Relaxed structures: PbSi7C2Ge6

A uniaxial stress strained PbSi7C2Ge6 along [001]. Positive strain is tensile. Indices refer to the conventional cell of the ordered crystal (Imm2). The atoms and the rest of the lattice relaxed, so that the only stress is the imposed one.

PbSi7C2Ge6 (Imm2), relaxed in LDA (CP2K):
{"group": "Imm2", "cell": {"a": 7.297, "b": 7.433, "c": 10.664}, "sites": [["C", "4d", 0, 0.257, 0.3598], ["Ge", "4c", 0.1774, 0, 0.6487], ["Ge", "4c", 0.2483, 0.5, 0.6178], ["Ge", "4d", 0, 0.2593, 0.8766], ["Pb", "2b", 0, 0.5, 0.0427], ["Si", "2a", 0, 0, 0.4502], ["Si", "2a", 0, 0, 0.9918], ["Si", "2b", 0, 0.5, 0.4643], ["Si", "8e", 0.2253, 0.2416, 0.2614]]}

PbSi7C2Ge6 (Imm2), -0.8% uniaxial strain along [001], relaxed in r2SCAN (our DFT code):
{"group": "Imm2", "cell": {"a": 7.391, "b": 7.604, "c": 10.744}, "sites": [["C", "4d", 0, 0.2601, 0.6413], ["Ge", "4c", 0.1751, 0, 0.3511], ["Ge", "4c", 0.2476, 0.5, 0.3803], ["Ge", "4d", 0, 0.2539, 0.1238], ["Pb", "2b", 0, 0.5, 0.9596], ["Si", "2a", 0, 0, 0.0061], ["Si", "2a", 0, 0, 0.5492], ["Si", "2b", 0, 0.5, 0.5351], ["Si", "8e", 0.2256, 0.244, 0.7392]]}

PbSi7C2Ge6 (Imm2), -0.8% uniaxial strain along [001], relaxed in PBEsol (our DFT code):
{"group": "Imm2", "cell": {"a": 7.389, "b": 7.456, "c": 10.729}, "sites": [["C", "4c", 0.2463, 0.5, 0.1396], ["Ge", "4c", 0.2264, 0.5, 0.6279], ["Ge", "4d", 0, 0.1663, 0.3442], ["Ge", "4d", 0, 0.2479, 0.8889], ["Pb", "2b", 0, 0.5, 0.4396], ["Si", "2a", 0, 0, 0.0179], ["Si", "2a", 0, 0, 0.5488], ["Si", "2b", 0, 0.5, 0.0369], ["Si", "8e", 0.237, 0.2214, 0.7389]]}

PbSi7C2Ge6 (Imm2), -0.8% uniaxial strain along [001], relaxed in HSE06 (our DFT code):
{"group": "Imm2", "cell": {"a": 7.404, "b": 7.544, "c": 10.736}, "sites": [["C", "4d", 0, 0.2561, 0.641], ["Ge", "4c", 0.1715, 0, 0.3471], ["Ge", "4c", 0.249, 0, 0.8841], ["Ge", "4d", 0, 0.2618, 0.1246], ["Pb", "2b", 0, 0.5, 0.9529], ["Si", "2a", 0, 0, 0.0128], ["Si", "2a", 0, 0, 0.5476], ["Si", "2b", 0, 0.5, 0.5351], ["Si", "8e", 0.2244, 0.2411, 0.7395]]}

PbSi7C2Ge6 (Imm2), -0.8% uniaxial strain along [001], relaxed in LDA (CP2K):
{"group": "Imm2", "cell": {"a": 7.305, "b": 7.467, "c": 10.585}, "sites": [["C", "4d", 0, 0.2588, 0.64], ["Ge", "4c", 0.1783, 0, 0.3519], ["Ge", "4c", 0.2479, 0.5, 0.3815], ["Ge", "4d", 0, 0.2579, 0.1232], ["Pb", "2b", 0, 0.5, 0.9584], ["Si", "2a", 0, 0, 0.0076], ["Si", "2a", 0, 0, 0.5503], ["Si", "2b", 0, 0.5, 0.5359], ["Si", "8e", 0.225, 0.2424, 0.7386]]}

PbSi7C2Ge6 (Imm2), +0.8% uniaxial strain along [001], relaxed in r2SCAN (our DFT code):
{"group": "Imm2", "cell": {"a": 7.37, "b": 7.544, "c": 10.918}, "sites": [["C", "4d", 0, 0.2566, 0.3584], ["Ge", "4c", 0.174, 0, 0.6499], ["Ge", "4c", 0.2484, 0.5, 0.6188], ["Ge", "4d", 0, 0.2559, 0.8756], ["Pb", "2b", 0, 0.5, 0.0412], ["Si", "2a", 0, 0, 0.4516], ["Si", "2a", 0, 0, 0.993], ["Si", "2b", 0, 0.5, 0.4655], ["Si", "8e", 0.2259, 0.2428, 0.2609]]}

PbSi7C2Ge6 (Imm2), +0.8% uniaxial strain along [001], relaxed in PBEsol (our DFT code):
{"group": "Imm2", "cell": {"a": 7.337, "b": 7.431, "c": 10.902}, "sites": [["C", "4c", 0.2474, 0.5, 0.1397], ["Ge", "4c", 0.2258, 0.5, 0.6285], ["Ge", "4d", 0, 0.1661, 0.3442], ["Ge", "4d", 0, 0.2477, 0.8887], ["Pb", "2b", 0, 0.5, 0.4408], ["Si", "2a", 0, 0, 0.0172], ["Si", "2a", 0, 0, 0.5483], ["Si", "2b", 0, 0.5, 0.0365], ["Si", "8e", 0.2367, 0.2214, 0.7387]]}

PbSi7C2Ge6 (Imm2), +0.8% uniaxial strain along [001], relaxed in HSE06 (our DFT code):
{"group": "Imm2", "cell": {"a": 7.377, "b": 7.495, "c": 10.909}, "sites": [["C", "4d", 0, 0.2543, 0.3588], ["Ge", "4c", 0.1706, 0, 0.6536], ["Ge", "4c", 0.2483, 0, 0.1157], ["Ge", "4d", 0, 0.2627, 0.8748], ["Pb", "2b", 0, 0.5, 0.0464], ["Si", "2a", 0, 0, 0.4528], ["Si", "2a", 0, 0, 0.987], ["Si", "2b", 0, 0.5, 0.4654], ["Si", "8e", 0.2245, 0.2405, 0.2606]]}

PbSi7C2Ge6 (Imm2), +0.8% uniaxial strain along [001], relaxed in LDA (CP2K):
{"group": "Imm2", "cell": {"a": 7.287, "b": 7.399, "c": 10.756}, "sites": [["C", "4d", 0, 0.2557, 0.3595], ["Ge", "4c", 0.1764, 0, 0.6491], ["Ge", "4c", 0.2486, 0.5, 0.6174], ["Ge", "4d", 0, 0.2602, 0.8762], ["Pb", "2b", 0, 0.5, 0.0432], ["Si", "2a", 0, 0, 0.4505], ["Si", "2a", 0, 0, 0.9916], ["Si", "2b", 0, 0.5, 0.4644], ["Si", "8e", 0.2254, 0.2412, 0.2614]]}

PbSi7C2Ge6 (Imm2), +1.6% uniaxial strain along [001], relaxed in r2SCAN (our DFT code):
{"group": "Imm2", "cell": {"a": 7.359, "b": 7.519, "c": 11.004}, "sites": [["C", "4d", 0, 0.2554, 0.3582], ["Ge", "4c", 0.1736, 0, 0.6502], ["Ge", "4c", 0.2486, 0.5, 0.6187], ["Ge", "4d", 0, 0.2563, 0.8753], ["Pb", "2b", 0, 0.5, 0.041], ["Si", "2a", 0, 0, 0.4517], ["Si", "2a", 0, 0, 0.993], ["Si", "2b", 0, 0.5, 0.4658], ["Si", "8e", 0.226, 0.2425, 0.2609]]}

PbSi7C2Ge6 (Imm2), +1.6% uniaxial strain along [001], relaxed in PBEsol (our DFT code):
{"group": "Imm2", "cell": {"a": 7.31, "b": 7.419, "c": 10.989}, "sites": [["C", "4c", 0.2479, 0.5, 0.1398], ["Ge", "4c", 0.2257, 0.5, 0.6289], ["Ge", "4d", 0, 0.166, 0.3443], ["Ge", "4d", 0, 0.2477, 0.8885], ["Pb", "2b", 0, 0.5, 0.4415], ["Si", "2a", 0, 0, 0.0166], ["Si", "2a", 0, 0, 0.5483], ["Si", "2b", 0, 0.5, 0.0364], ["Si", "8e", 0.2366, 0.2214, 0.7386]]}

PbSi7C2Ge6 (Imm2), +1.6% uniaxial strain along [001], relaxed in HSE06 (our DFT code):
{"group": "Imm2", "cell": {"a": 7.365, "b": 7.473, "c": 10.996}, "sites": [["C", "4d", 0, 0.2537, 0.3587], ["Ge", "4c", 0.1701, 0, 0.654], ["Ge", "4c", 0.2481, 0, 0.1157], ["Ge", "4d", 0, 0.2629, 0.8745], ["Pb", "2b", 0, 0.5, 0.0459], ["Si", "2a", 0, 0, 0.4528], ["Si", "2a", 0, 0, 0.9872], ["Si", "2b", 0, 0.5, 0.4655], ["Si", "8e", 0.2245, 0.2404, 0.2607]]}

PbSi7C2Ge6 (Imm2), +1.6% uniaxial strain along [001], relaxed in LDA (CP2K):
{"group": "Imm2", "cell": {"a": 7.276, "b": 7.37, "c": 10.841}, "sites": [["C", "4d", 0, 0.2547, 0.3594], ["Ge", "4c", 0.1755, 0, 0.6495], ["Ge", "4c", 0.2488, 0.5, 0.6173], ["Ge", "4d", 0, 0.2609, 0.8759], ["Pb", "2b", 0, 0.5, 0.0435], ["Si", "2a", 0, 0, 0.4505], ["Si", "2a", 0, 0, 0.9916], ["Si", "2b", 0, 0.5, 0.4645], ["Si", "8e", 0.2254, 0.2409, 0.2615]]}

PbSi7C2Ge6 (Imm2), +1.6% uniaxial strain along [001], other dimensions held, relaxed in r2SCAN (our DFT code):
{"group": "Imm2", "cell": {"a": 7.381, "b": 7.574, "c": 11.004}, "sites": [["C", "4d", 0, 0.2563, 0.358], ["Ge", "4c", 0.1747, 0, 0.6499], ["Ge", "4c", 0.2486, 0.5, 0.6194], ["Ge", "4d", 0, 0.2545, 0.8756], ["Pb", "2b", 0, 0.5, 0.0392], ["Si", "2a", 0, 0, 0.4518], ["Si", "2a", 0, 0, 0.9937], ["Si", "2b", 0, 0.5, 0.4659], ["Si", "8e", 0.226, 0.2432, 0.2609]]}

PbSi7C2Ge6 (Imm2), +1.6% uniaxial strain along [001], other dimensions held, relaxed in PBEsol (our DFT code):
{"group": "Imm2", "cell": {"a": 7.365, "b": 7.442, "c": 10.989}, "sites": [["C", "4c", 0.2475, 0.5, 0.1402], ["Ge", "4c", 0.2288, 0.5, 0.6284], ["Ge", "4d", 0, 0.1667, 0.3448], ["Ge", "4d", 0, 0.2482, 0.8874], ["Pb", "2b", 0, 0.5, 0.4436], ["Si", "2a", 0, 0, 0.015], ["Si", "2a", 0, 0, 0.5488], ["Si", "2b", 0, 0.5, 0.0364], ["Si", "8e", 0.2375, 0.2216, 0.7386]]}

PbSi7C2Ge6 (Imm2), +1.6% uniaxial strain along [001], other dimensions held, relaxed in HSE06 (our DFT code):
{"group": "Imm2", "cell": {"a": 7.388, "b": 7.526, "c": 10.996}, "sites": [["C", "4d", 0, 0.2542, 0.3586], ["Ge", "4c", 0.1716, 0, 0.6533], ["Ge", "4c", 0.2483, 0, 0.1166], ["Ge", "4d", 0, 0.2606, 0.8748], ["Pb", "2b", 0, 0.5, 0.0437], ["Si", "2a", 0, 0, 0.4527], ["Si", "2a", 0, 0, 0.9883], ["Si", "2b", 0, 0.5, 0.4657], ["Si", "8e", 0.2246, 0.2411, 0.2608]]}

PbSi7C2Ge6 (Imm2), +1.6% uniaxial strain along [001], other dimensions held, relaxed in LDA (CP2K):
{"group": "Imm2", "cell": {"a": 7.296, "b": 7.43, "c": 10.841}, "sites": [["C", "4d", 0, 0.2558, 0.3592], ["Ge", "4c", 0.1775, 0, 0.6487], ["Ge", "4c", 0.2484, 0.5, 0.6184], ["Ge", "4d", 0, 0.258, 0.8763], ["Pb", "2b", 0, 0.5, 0.0406], ["Si", "2a", 0, 0, 0.4504], ["Si", "2a", 0, 0, 0.993], ["Si", "2b", 0, 0.5, 0.4646], ["Si", "8e", 0.2255, 0.2418, 0.2615]]}
